Relaxed structures: Sn4Se5S3

Biaxial strain was applied to Sn4Se5S3 in the (010) plane. Positive strain is tensile. Indices refer to the conventional cell of the ordered crystal (Cm). On the cubic axes of the simpler crystal in which S and Se aren't told apart, (010) is of the type {110}. The atoms and the rest of the lattice relaxed, so that the only stress is the imposed one.

Sn4Se5S3 (Cm), -2% biaxial strain in the (010) plane, relaxed in r2SCAN (VASP):
{"group": "Cm", "cell": {"a": 12.87, "b": 7.616, "c": 7.54, "beta": 125.3}, "sites": [["S", "2a", 0.3703, 0.5, 0.6047], ["S", "2a", 0.3719, 0.5, 0.1333], ["S", "2a", 0.3809, 0, 0.1446], ["Se", "2a", 0.3718, 0, 0.6248], ["Se", "4b", 0.1199, 0.2467, 0.118], ["Se", "4b", 0.1312, 0.2473, 0.6296], ["Sn", "2a", 0.1253, 0.5, 0.3733], ["Sn", "2a", 0.1273, 0.5, 0.8766], ["Sn", "4b", 0.3751, 0.2515, 0.3739]]}

Sn4Se5S3 (Cm), -2% biaxial strain in the (010) plane, relaxed in PBEsol (VASP):
{"group": "Cm", "cell": {"a": 12.76, "b": 7.541, "c": 7.486, "beta": 125.32}, "sites": [["S", "2a", 0.372, 0.5, 0.609], ["S", "2a", 0.3737, 0.5, 0.133], ["S", "2a", 0.3792, 0, 0.1404], ["Se", "2a", 0.3695, 0, 0.6263], ["Se", "4b", 0.1178, 0.2432, 0.1155], ["Se", "4b", 0.1335, 0.2438, 0.6315], ["Sn", "2a", 0.1254, 0.5, 0.3729], ["Sn", "2a", 0.1273, 0.5, 0.8763], ["Sn", "4b", 0.3752, 0.2513, 0.3741]]}

Sn4Se5S3 (Cm), -1% biaxial strain in the (010) plane, relaxed in r2SCAN (VASP):
{"group": "Cm", "cell": {"a": 13.002, "b": 7.571, "c": 7.616, "beta": 125.3}, "sites": [["S", "2a", 0.369, 0.5, 0.6019], ["S", "2a", 0.3705, 0.5, 0.1333], ["S", "2a", 0.3823, 0, 0.1472], ["Se", "2a", 0.3732, 0, 0.6249], ["Se", "4b", 0.1214, 0.2463, 0.1196], ["Se", "4b", 0.1297, 0.2469, 0.6281], ["Sn", "2a", 0.1255, 0.5, 0.3735], ["Sn", "2a", 0.1272, 0.5, 0.8766], ["Sn", "4b", 0.3751, 0.2514, 0.3737]]}

Sn4Se5S3 (Cm), -1% biaxial strain in the (010) plane, relaxed in PBEsol (VASP):
{"group": "Cm", "cell": {"a": 12.89, "b": 7.497, "c": 7.562, "beta": 125.32}, "sites": [["S", "2a", 0.3706, 0.5, 0.6061], ["S", "2a", 0.3721, 0.5, 0.1326], ["S", "2a", 0.3808, 0, 0.1431], ["Se", "2a", 0.3711, 0, 0.6263], ["Se", "4b", 0.1195, 0.2427, 0.1174], ["Se", "4b", 0.1318, 0.2434, 0.6299], ["Sn", "2a", 0.1256, 0.5, 0.3733], ["Sn", "2a", 0.1271, 0.5, 0.8764], ["Sn", "4b", 0.3751, 0.2512, 0.3738]]}

Sn4Se5S3 (Cm), +1% biaxial strain in the (010) plane, relaxed in r2SCAN (VASP):
{"group": "Cm", "cell": {"a": 13.264, "b": 7.498, "c": 7.77, "beta": 125.3}, "sites": [["S", "2a", 0.3666, 0.5, 0.5962], ["S", "2a", 0.3679, 0.5, 0.1335], ["S", "2a", 0.3849, 0, 0.1524], ["Se", "2a", 0.3758, 0, 0.6244], ["Se", "4b", 0.1242, 0.2458, 0.1227], ["Se", "4b", 0.1269, 0.2465, 0.6253], ["Sn", "2a", 0.1256, 0.5, 0.374], ["Sn", "2a", 0.127, 0.5, 0.8768], ["Sn", "4b", 0.375, 0.2514, 0.3733]]}

Sn4Se5S3 (Cm), +1% biaxial strain in the (010) plane, relaxed in PBEsol (VASP):
{"group": "Cm", "cell": {"a": 13.15, "b": 7.421, "c": 7.715, "beta": 125.32}, "sites": [["S", "2a", 0.3681, 0.5, 0.6002], ["S", "2a", 0.3692, 0.5, 0.1325], ["S", "2a", 0.3836, 0, 0.1485], ["Se", "2a", 0.374, 0, 0.626], ["Se", "4b", 0.1226, 0.2422, 0.1209], ["Se", "4b", 0.1286, 0.2429, 0.6268], ["Sn", "2a", 0.1258, 0.5, 0.3739], ["Sn", "2a", 0.1269, 0.5, 0.8767], ["Sn", "4b", 0.375, 0.2512, 0.3734]]}

Sn4Se5S3 (Cm), +2% biaxial strain in the (010) plane, relaxed in r2SCAN (VASP):
{"group": "Cm", "cell": {"a": 13.396, "b": 7.467, "c": 7.847, "beta": 125.3}, "sites": [["S", "2a", 0.3655, 0.5, 0.5934], ["S", "2a", 0.3667, 0.5, 0.1339], ["S", "2a", 0.3861, 0, 0.1551], ["Se", "2a", 0.3771, 0, 0.624], ["Se", "4b", 0.1255, 0.2457, 0.1241], ["Se", "4b", 0.1255, 0.2464, 0.624], ["Sn", "2a", 0.1257, 0.5, 0.3742], ["Sn", "2a", 0.1269, 0.5, 0.8769], ["Sn", "4b", 0.3749, 0.2514, 0.3732]]}

Sn4Se5S3 (Cm), +2% biaxial strain in the (010) plane, relaxed in PBEsol (VASP):
{"group": "Cm", "cell": {"a": 13.281, "b": 7.389, "c": 7.791, "beta": 125.32}, "sites": [["S", "2a", 0.3669, 0.5, 0.5972], ["S", "2a", 0.3679, 0.5, 0.1327], ["S", "2a", 0.3849, 0, 0.1512], ["Se", "2a", 0.3754, 0, 0.6257], ["Se", "4b", 0.1241, 0.2421, 0.1226], ["Se", "4b", 0.1271, 0.2428, 0.6253], ["Sn", "2a", 0.1259, 0.5, 0.3741], ["Sn", "2a", 0.1269, 0.5, 0.8768], ["Sn", "4b", 0.375, 0.2511, 0.3732]]}

Sn4Se5S3 (Cm), +2% biaxial strain in the (010) plane, other dimensions held, relaxed in r2SCAN (VASP):
{"group": "Cm", "cell": {"a": 13.396, "b": 7.531, "c": 7.847, "beta": 125.3}, "sites": [["S", "2a", 0.3654, 0.5, 0.5928], ["S", "2a", 0.3667, 0.5, 0.1345], ["S", "2a", 0.3861, 0, 0.1558], ["Se", "2a", 0.3771, 0, 0.6233], ["Se", "4b", 0.1255, 0.2473, 0.1241], ["Se", "4b", 0.1256, 0.2479, 0.624], ["Sn", "2a", 0.1257, 0.5, 0.3741], ["Sn", "2a", 0.1269, 0.5, 0.8769], ["Sn", "4b", 0.375, 0.2515, 0.3732]]}

Sn4Se5S3 (Cm), +2% biaxial strain in the (010) plane, other dimensions held, relaxed in PBEsol (VASP):
{"group": "Cm", "cell": {"a": 13.281, "b": 7.454, "c": 7.791, "beta": 125.32}, "sites": [["S", "2a", 0.3668, 0.5, 0.5965], ["S", "2a", 0.3679, 0.5, 0.1334], ["S", "2a", 0.3849, 0, 0.1521], ["Se", "2a", 0.3754, 0, 0.6249], ["Se", "4b", 0.1241, 0.2438, 0.1225], ["Se", "4b", 0.1271, 0.2444, 0.6253], ["Sn", "2a", 0.1258, 0.5, 0.374], ["Sn", "2a", 0.1269, 0.5, 0.8768], ["Sn", "4b", 0.375, 0.2513, 0.3733]]}
